Relaxed structures: HfCoNiSi2

A uniaxial stress strained HfCoNiSi2 along [001]. Positive strain is tensile. The atoms and the rest of the lattice relaxed, so that the only stress is the imposed one.

HfCoNiSi2 (I-4m2), -3% uniaxial strain along [001], spin-polarized, relaxed in PBE (VASP):
{"group": "I-4m2", "cell": {"a": 3.779, "c": 9.405}, "sites": [["Co", "2c", 0, 0.5, 0.25], ["Hf", "2a", 0, 0, 0], ["Ni", "2d", 0, 0.5, 0.75], ["Si", "4e", 0, 0, 0.3786]]}

HfCoNiSi2 (I-4m2), -1.5% uniaxial strain along [001], spin-polarized, relaxed in PBE (VASP):
{"group": "I-4m2", "cell": {"a": 3.756, "c": 9.551}, "sites": [["Co", "2c", 0, 0.5, 0.25], ["Hf", "2a", 0, 0, 0], ["Ni", "2d", 0, 0.5, 0.75], ["Si", "4e", 0, 0, 0.3797]]}

HfCoNiSi2 (I-4m2), +1.5% uniaxial strain along [001], spin-polarized, relaxed in PBE (VASP):
{"group": "I-4m2", "cell": {"a": 3.715, "c": 9.841}, "sites": [["Co", "2c", 0, 0.5, 0.25], ["Hf", "2a", 0, 0, 0], ["Ni", "2d", 0, 0.5, 0.75], ["Si", "4e", 0, 0, 0.3816]]}

HfCoNiSi2 (I-4m2), +3% uniaxial strain along [001], spin-polarized, relaxed in PBE (VASP):
{"group": "I-4m2", "cell": {"a": 3.694, "c": 9.987}, "sites": [["Co", "2c", 0, 0.5, 0.25], ["Hf", "2a", 0, 0, 0], ["Ni", "2d", 0, 0.5, 0.75], ["Si", "4e", 0, 0, 0.3825]]}

HfCoNiSi2 (I-4m2), +3% uniaxial strain along [001], other dimensions held, spin-polarized, relaxed in PBE (VASP):
{"group": "I-4m2", "cell": {"a": 3.735, "c": 9.987}, "sites": [["Co", "2c", 0, 0.5, 0.25], ["Hf", "2a", 0, 0, 0], ["Ni", "2d", 0, 0.5, 0.75], ["Si", "4e", 0, 0, 0.3816]]}
